Computed properties of Mo6RuAlC4 (P-6m2)

This crystal was modelled from Ti6RuAlC4 (P-6m2; itself made from Ti3AlC2 by substitution) by replacing Ti by Mo.

How was it computed?
Our DFT code relaxed the cell in r2SCAN, with our DFT code's soft PAW datasets, plane waves to 500 eV, Gaussian smearing of 0.1 eV. That geometry also served for the hybrid HSE06 (our DFT code). A copy was also relaxed with PBEsol (our DFT code).

Computing times, on virtual CPUs of a shared AMD EPYC server
Method | k-points | One run
r2SCAN (our DFT code) | 13×13×2 | 79 s on 1 CPU
PBEsol (our DFT code) | 13×13×2 | 58 s on 1 CPU
SCAN+rVV10 (VASP) | 13×13×2 | not given
LAK (VASP) | 13×13×2 | not given
HSE06 (our DFT code) | 12×12×2 | 53 s on 8 CPUs
One run is the wall time to compute the 12-atom cell from scratch, at fixed geometry with those k-points, plus any analysis of its bands, orbitals and charges, which differs between methods.

The formation energy's elemental references include diamond-cubic C. HSE06 tends to make a metal's bands too wide and its moments too large, so a GGA is often nearer to measurement. The density of states is a broadened average over interpolated bands, and can be 20% or more from the value at the Fermi level itself.

What does the calculation predict?
Method | Formation energy (eV/atom) | Volume per atom (Å³) | Bulk modulus (GPa) | Density of states within 0.4 eV of E_F (states/eV per atom)
r2SCAN | −0.009 | 12.19 | n/a | 0.64
HSE06 | n/a | n/a | n/a | 0.52
PBEsol | −0.036 | 11.99 | 270 | 0.65

It has no band gap in r2SCAN, and the states at the Fermi level are mainly Mo d. It has none in HSE06 either.

What is known of its stability?
At 0 K, r2SCAN finds an imaginary vibration in a supercell of 600 atoms, which may only come from too few k-points, though PBEsol finds no imaginary vibration in a supercell of 600 atoms.

Where are the atoms?
The crystal is hexagonal (P-6m2). Its primitive cell in POSCAR format:
Mo6RuAlC4
1.0
3.0183 0 0
-1.5091 2.6139 0
0 0 18.5436
C Al Mo Ru
4 1 6 1
Direct
0.3333 0.6667 0.1817
0.6667 0.3333 0.6765
0.3333 0.6667 0.8183
0.6667 0.3333 0.3235
0 0 0
0.6667 0.3333 0.1182
0.3333 0.6667 0.6157
0.3333 0.6667 0.3843
0.6667 0.3333 0.8818
0 0 0.254
0 0 0.746
0 0 0.5